Relaxed structures: W2Cr2CN3

In W2Cr2CN3, one C atom in 4 was replaced by B or Si. All runs used one cell of 32 atoms, in which the atoms and the lattice relaxed.

W2Cr2CN3 (P-6m2), relaxed in r2SCAN (our DFT code):
{"group": "P-6m2", "cell": {"a": 2.793, "c": 10.912}, "sites": [["C", "1c", "1/3", "2/3", 0], ["Cr", "2i", "2/3", "1/3", 0.1167], ["N", "1d", "1/3", "2/3", 0.5], ["N", "2h", "1/3", "2/3", 0.2395], ["W", "2i", "2/3", "1/3", 0.3669]]}

W2Cr2CN3 (P-6m2), relaxed in PBEsol (our DFT code):
{"group": "P-6m2", "cell": {"a": 2.778, "c": 10.858}, "sites": [["C", "1c", "1/3", "2/3", 0], ["Cr", "2i", "2/3", "1/3", 0.1171], ["N", "1d", "1/3", "2/3", 0.5], ["N", "2h", "1/3", "2/3", 0.2378], ["W", "2i", "2/3", "1/3", 0.3666]]}

W2Cr2CN3 (P-6m2), relaxed in MS0 (VASP):
{"group": "P-6m2", "cell": {"a": 2.79, "c": 10.923}, "sites": [["C", "1c", "1/3", "2/3", 0], ["Cr", "2i", "2/3", "1/3", 0.1168], ["N", "1d", "1/3", "2/3", 0.5], ["N", "2h", "1/3", "2/3", 0.2391], ["W", "2i", "2/3", "1/3", 0.3667]]}

W2Cr2CN3 (P-6m2), relaxed in HSE06 (our DFT code):
{"group": "P-6m2", "cell": {"a": 2.772, "c": 10.845}, "sites": [["C", "1c", "1/3", "2/3", 0], ["Cr", "2i", "2/3", "1/3", 0.1175], ["N", "1d", "1/3", "2/3", 0.5], ["N", "2h", "1/3", "2/3", 0.2383], ["W", "2i", "2/3", "1/3", 0.3668]]}

B substituting for C in W2Cr2CN3 (P-6m2), 1 in 4, relaxed in r2SCAN (our DFT code):
{"group": "P-6m2", "cell": {"a": 5.595, "c": 10.925}, "sites": [["B", "1a", 0, 0, 0], ["C", "3j", 0.0022, 0.5011, 0], ["Cr", "2i", "2/3", "1/3", 0.117], ["Cr", "6n", 0.1701, 0.3403, 0.1184], ["N", "1b", 0, 0, 0.5], ["N", "2g", 0, 0, 0.2396], ["N", "3k", 0.0003, 0.5001, 0.5], ["N", "6n", 0.5003, 0.0006, 0.2403], ["W", "2i", "2/3", "1/3", 0.3674], ["W", "6n", 0.1665, 0.3331, 0.3671]]}

B substituting for C in W2Cr2CN3 (P-6m2), 1 in 4, relaxed in PBEsol (our DFT code):
{"group": "P-6m2", "cell": {"a": 5.567, "c": 10.868}, "sites": [["B", "1a", 0, 0, 0], ["C", "3j", 0.0017, 0.5009, 0], ["Cr", "2i", "2/3", "1/3", 0.1174], ["Cr", "6n", 0.1703, 0.3406, 0.1188], ["N", "1b", 0, 0, 0.5], ["N", "2g", 0, 0, 0.2377], ["N", "3k", 0.0003, 0.5002, 0.5], ["N", "6n", 0.5003, 0.0006, 0.2389], ["W", "2i", "2/3", "1/3", 0.3673], ["W", "6n", 0.1665, 0.333, 0.3669]]}

B substituting for C in W2Cr2CN3 (P-6m2), 1 in 4, relaxed in MS0 (VASP):
{"group": "P-6m2", "cell": {"a": 5.591, "c": 10.932}, "sites": [["B", "1a", 0, 0, 0], ["C", "3j", 0.0032, 0.5016, 0], ["Cr", "2i", "2/3", "1/3", 0.117], ["Cr", "6n", 0.1699, 0.3399, 0.1185], ["N", "1b", 0, 0, 0.5], ["N", "2g", 0, 0, 0.2389], ["N", "3k", 0.0004, 0.5002, 0.5], ["N", "6n", 0.5004, 0.0008, 0.2404], ["W", "2i", "2/3", "1/3", 0.3676], ["W", "6n", 0.1665, 0.333, 0.367]]}

B substituting for C in W2Cr2CN3 (P-6m2), 1 in 4, relaxed in HSE06 (our DFT code):
{"group": "P-6m2", "cell": {"a": 5.559, "c": 10.848}, "sites": [["B", "1a", 0, 0, 0], ["C", "3j", 0.0037, 0.5018, 0], ["Cr", "2i", "2/3", "1/3", 0.1178], ["Cr", "6n", 0.1701, 0.3401, 0.1192], ["N", "1b", 0, 0, 0.5], ["N", "2g", 0, 0, 0.2381], ["N", "3k", 0.0004, 0.5002, 0.5], ["N", "6n", 0.5004, 0.0009, 0.2395], ["W", "2i", "2/3", "1/3", 0.3675], ["W", "6n", 0.1666, 0.3332, 0.367]]}

Si substituting for C in W2Cr2CN3 (P-6m2), 1 in 4, relaxed in r2SCAN (our DFT code):
{"group": "P-6m2", "cell": {"a": 5.65, "c": 11.02}, "sites": [["C", "3j", 0.0044, 0.5022, 0], ["Cr", "2i", "2/3", "1/3", 0.1184], ["Cr", "6n", 0.1823, 0.3646, 0.1235], ["N", "1b", 0, 0, 0.5], ["N", "2g", 0, 0, 0.2497], ["N", "3k", 0.0002, 0.5001, 0.5], ["N", "6n", 0.501, 0.002, 0.2447], ["Si", "1a", 0, 0, 0], ["W", "2i", "2/3", "1/3", 0.3694], ["W", "6n", 0.1666, 0.3332, 0.3689]]}

Si substituting for C in W2Cr2CN3 (P-6m2), 1 in 4, relaxed in PBEsol (our DFT code):
{"group": "P-6m2", "cell": {"a": 5.621, "c": 10.958}, "sites": [["C", "3j", 0.0042, 0.5021, 0], ["Cr", "2i", "2/3", "1/3", 0.1187], ["Cr", "6n", 0.1821, 0.3641, 0.1241], ["N", "1b", 0, 0, 0.5], ["N", "2g", 0, 0, 0.2468], ["N", "3k", 0.0003, 0.5002, 0.5], ["N", "6n", 0.5012, 0.0024, 0.2433], ["Si", "1a", 0, 0, 0], ["W", "2i", "2/3", "1/3", 0.3693], ["W", "6n", 0.1665, 0.333, 0.3686]]}

Si substituting for C in W2Cr2CN3 (P-6m2), 1 in 4, relaxed in MS0 (VASP):
{"group": "P-6m2", "cell": {"a": 5.644, "c": 11.027}, "sites": [["C", "3j", 0.0055, 0.5028, 0], ["Cr", "2i", "2/3", "1/3", 0.1189], ["Cr", "6n", 0.1815, 0.3631, 0.1239], ["N", "1b", 0, 0, 0.5], ["N", "2g", 0, 0, 0.2482], ["N", "3k", 0.0003, 0.5001, 0.5], ["N", "6n", 0.5011, 0.0023, 0.2449], ["Si", "1a", 0, 0, 0], ["W", "2i", "2/3", "1/3", 0.3695], ["W", "6n", 0.1665, 0.333, 0.3689]]}

Si substituting for C in W2Cr2CN3 (P-6m2), 1 in 4, relaxed in HSE06 (our DFT code):
{"group": "P-6m2", "cell": {"a": 5.614, "c": 10.941}, "sites": [["C", "3j", 0.0041, 0.5021, 0], ["Cr", "2i", "2/3", "1/3", 0.1202], ["Cr", "6n", 0.1814, 0.3628, 0.124], ["N", "1b", 0, 0, 0.5], ["N", "2g", 0, 0, 0.2489], ["N", "3k", 0, 0.5, 0.5], ["N", "6n", 0.5013, 0.0025, 0.2442], ["Si", "1a", 0, 0, 0], ["W", "2i", "2/3", "1/3", 0.3694], ["W", "6n", 0.1668, 0.3336, 0.3689]]}
